Relaxed structures: PbCdBr4

One point defect at a time was put into PbCdBr4: Cd vacancy; Pb vacancy; Cd-on-Pb antisite. The perfect cell has 24 atoms. Its lattice was held, and the atoms relaxed.

A neutral Cd vacancy in PbCdBr4 (P2/m), 24-atom cell, spin-polarized, relaxed in rev-vdW-DF2 (VASP):
{"group": "C2/m", "cell": {"a": 12.521, "b": 16.625, "c": 9.605, "beta": 129.54}, "sites": [["Br", "4i", 0.0258, 0, 0.8212], ["Br", "4i", 0.0278, 0.5, 0.822], ["Br", "8j", 0.0255, 0.2496, 0.8198], ["Br", "8j", 0.1974, 0.123, 0.6502], ["Br", "8j", 0.2064, 0.3642, 0.6531], ["Cd", "2c", 0, 0, 0.5], ["Cd", "4h", 0, 0.2501, 0.5], ["Pb", "8j", 0.2404, 0.3769, 0.979]]}

A neutral Pb vacancy in PbCdBr4 (P2/m), 24-atom cell, spin-polarized, relaxed in rev-vdW-DF2 (VASP):
{"group": "C2/m", "cell": {"a": 12.521, "b": 16.625, "c": 9.605, "beta": 129.54}, "sites": [["Br", "4i", 0.0461, 0.5, 0.3506], ["Br", "4i", 0.0576, 0, 0.3631], ["Br", "8j", 0.0506, 0.251, 0.3482], ["Br", "8j", 0.2188, 0.3688, 0.1813], ["Br", "8j", 0.2206, 0.1229, 0.1796], ["Cd", "8j", 0.2445, 0.121, 0.4883], ["Pb", "2b", 0, 0.5, 0], ["Pb", "4g", 0, 0.2374, 0]]}

A neutral Cd-on-Pb antisite in PbCdBr4 (P2/m), 24-atom cell, relaxed in rev-vdW-DF2 (VASP):
{"group": "C2/m", "cell": {"a": 12.521, "b": 16.625, "c": 9.605, "beta": 129.54}, "sites": [["Br", "4i", 0.0415, 0, 0.3279], ["Br", "4i", 0.0577, 0.5, 0.3603], ["Br", "8j", 0.054, 0.2529, 0.3573], ["Br", "8j", 0.2123, 0.1168, 0.1701], ["Br", "8j", 0.2315, 0.3755, 0.1948], ["Cd", "2a", 0, 0, 0], ["Cd", "8j", 0.2428, 0.1238, 0.4901], ["Pb", "2b", 0, 0.5, 0], ["Pb", "4g", 0, 0.2504, 0]]}
